Hexagonal NdFeAuSi3 from first principles

NdFeAuSi3 was built from NdCoAuSi3 (P-6m2; itself made from NdNi2Al3 by substitution) by replacing Co by Fe.

How was it computed?
PBE: plane-wave DFT (VASP), gave the structure
MACE-MPA-0: machine-learned potential, relaxed for itself

Computing times, on virtual CPUs of a shared server
Method | k-points | One run
PBE (VASP) | 9×9×10 | 3.7 min on 4 CPUs
MACE-MPA-0 | n/a | under 1 s on 1 CPU
One run is the wall time to compute the 6-atom cell from scratch, at fixed geometry with those k-points, plus any analysis of its bands, orbitals and charges, which differs between methods.

A machine-learned potential finds that this structure, once disturbed, distorts and gains at least 57 meV per atom. The density of states is a broadened average over interpolated bands, and can be 20% or more from the value at the Fermi level itself. PBE: Without U the 4f levels lie too near the Fermi level. Bulk NdFeAuSi3 was computed with parallel spins. At its relaxed geometry under PBE, one antiparallel start ends about 180 meV per magnetic atom higher, and no other order was tried.

What does the calculation predict?
Property | PBE | MACE-MPA-0
Formation energy (eV/atom) | −0.278 | −0.301
Spin moment per atom (μB) | 0.56 | n/a
Volume per atom (Å³) | 16.50 | 16.53
Density of states at E_F (states/eV per atom) | 1.35 | n/a

It has no band gap in PBE, and the states at the Fermi level are mainly Nd f and Fe d.

What is known of its stability?
At 0 K, MACE-MPA-0 finds it unstable against strain.

Where are the atoms?
The crystal is hexagonal (P-6m2). Its primitive cell in POSCAR format:
NdFeAuSi3
1.0
5.363 0 0
-2.6815 4.6445 0
0 0 3.9756
Si Fe Nd Au
3 1 1 1
Direct
0.4868 0.9736 0.5
0.4868 0.5132 0.5
0.0264 0.5132 0.5
0.3333 0.6667 0
0 0 0
0.6667 0.3333 0